Relaxed structures: CrPd2O6

Sheets with different numbers of layers were taken from layered CrPd2O6, stacked as in the bulk. Each sheet stands free in vacuum, and its atoms and in-plane lattice relaxed.

CrPd2O6 (C2/m), spin-polarized, relaxed in rVV10:
{"group": "C2/m", "cell": {"a": 12.374, "b": 3.042, "c": 5.58, "beta": 94.96}, "sites": [["Cr", "2a", 0, 0, 0], ["O", "4i", 0.0022, 0.5, 0.2208], ["O", "4i", 0.1553, 0, 0.0859], ["O", "4i", 0.1718, 0, 0.5754], ["Pd", "4i", 0.1645, 0.5, 0.3306]]}

A sheet of CrPd2O6 (C2/m), 1 layer, spin-polarized, relaxed in r2SCAN+rVV10:
9
Lattice="2.9692 0 0 -1.4846 7.785 0 0 0 15" pbc="T T F"
O 0 3.473 6.505
O 1.485 6.122 6.526
O 1.485 0.794 6.571
Cr 0 0 7.5
Pd 1.485 2.571 7.497
Pd 0 5.214 7.503
O 0 6.991 8.429
O 0 1.663 8.474
O 1.485 4.312 8.495

A sheet of CrPd2O6 (C2/m), 1 layer, spin-polarized, relaxed in rVV10:
9
Lattice="3.0265 0 0 -1.5132 7.9424 0 0 0 15" pbc="T T F"
O 0 3.547 6.489
O 1.513 6.267 6.52
O 1.513 0.798 6.555
Cr 0 0 7.5
Pd 1.513 2.618 7.493
Pd 0 5.324 7.507
O 0 7.144 8.445
O 0 1.675 8.48
O 1.513 4.395 8.511

A sheet of CrPd2O6 (C2/m), 2 layers, spin-polarized, relaxed in r2SCAN+rVV10:
18
Lattice="2.9734 0 0 -1.4867 7.7968 0 0 0 19.3148" pbc="T T F"
O 0 3.474 6.492
O 1.487 6.128 6.515
O 1.487 0.789 6.563
Pd 1.487 2.57 7.482
Pd 0 5.218 7.488
Cr 1.487 7.791 7.492
O 0 6.992 8.415
O 0 1.664 8.456
O 1.487 4.314 8.474
O 0 0.022 10.841
O 1.487 2.672 10.859
O 0 5.14 10.899
Pd 0 1.766 11.832
Cr 1.487 4.341 11.823
Pd 0 6.915 11.826
O 1.487 0.862 12.823
O 0 3.547 12.752
O 1.487 6.005 12.8

A sheet of CrPd2O6 (C2/m), 2 layers, spin-polarized, relaxed in rVV10:
18
Lattice="3.0307 0 0 -1.5154 7.9547 0 0 0 19.3148" pbc="T T F"
O 1.515 0.791 6.54
O 0 3.545 6.467
O 1.515 6.272 6.499
Pd 1.515 2.616 7.471
Pd 0 5.326 7.484
Cr 1.515 7.946 7.481
O 0 7.144 8.423
O 0 1.673 8.453
O 1.515 4.395 8.481
O 0 0.028 10.834
O 1.515 2.75 10.861
O 0 5.234 10.892
Pd 0 1.808 11.844
Cr 1.515 4.433 11.834
Pd 0 7.053 11.831
O 1.515 0.878 12.848
O 0 3.633 12.775
O 1.515 6.107 12.815

A sheet of CrPd2O6 (C2/m), 3 layers, spin-polarized, relaxed in r2SCAN+rVV10:
27
Lattice="2.975 0 0 -1.4875 7.8016 0 0 0 23.6296" pbc="T T F"
O 0 3.472 6.49
O 1.487 6.128 6.514
O 1.487 0.786 6.561
Pd 1.487 2.568 7.48
Pd 0 5.217 7.486
Cr 1.487 7.792 7.49
O 0 6.992 8.412
O 0 1.661 8.453
O 1.487 4.312 8.471
O 0 0.017 10.826
O 1.487 2.671 10.847
O 0 5.137 10.89
Pd 0 1.762 11.818
Cr 1.487 4.339 11.815
Pd 0 6.915 11.812
O 0 3.54 12.74
O 1.487 0.858 12.803
O 1.487 6.006 12.783
O 0 1.685 15.218
O 1.487 4.365 15.159
O 0 7.016 15.177
Cr 1.487 0.885 16.139
Pd 0 3.461 16.143
Pd 1.487 6.109 16.15
O 0 0.09 17.068
O 1.487 2.55 17.115
O 0 5.205 17.14

A sheet of CrPd2O6 (C2/m), 3 layers, spin-polarized, relaxed in rVV10:
27
Lattice="3.0324 0 0 -1.5162 7.96 0 0 0 23.6296" pbc="T T F"
O 1.516 0.78 6.531
O 0 3.537 6.458
O 1.516 6.265 6.492
Pd 1.516 2.606 7.46
Pd 0 5.318 7.474
Cr 1.516 7.941 7.475
O 0 1.665 8.443
O 0 7.137 8.412
O 1.516 4.387 8.47
O 0 0.021 10.811
O 1.516 2.747 10.84
O 0 5.229 10.875
Pd 0 1.803 11.821
Cr 1.516 4.427 11.815
Pd 0 7.051 11.809
O 1.516 0.872 12.819
O 0 3.625 12.754
O 1.516 6.107 12.79
O 0 1.716 15.218
O 1.516 4.466 15.16
O 0 7.189 15.187
Cr 1.516 0.912 16.155
Pd 0 3.535 16.156
Pd 1.516 6.247 16.169
O 0 0.114 17.099
O 1.516 2.588 17.138
O 0 5.317 17.172
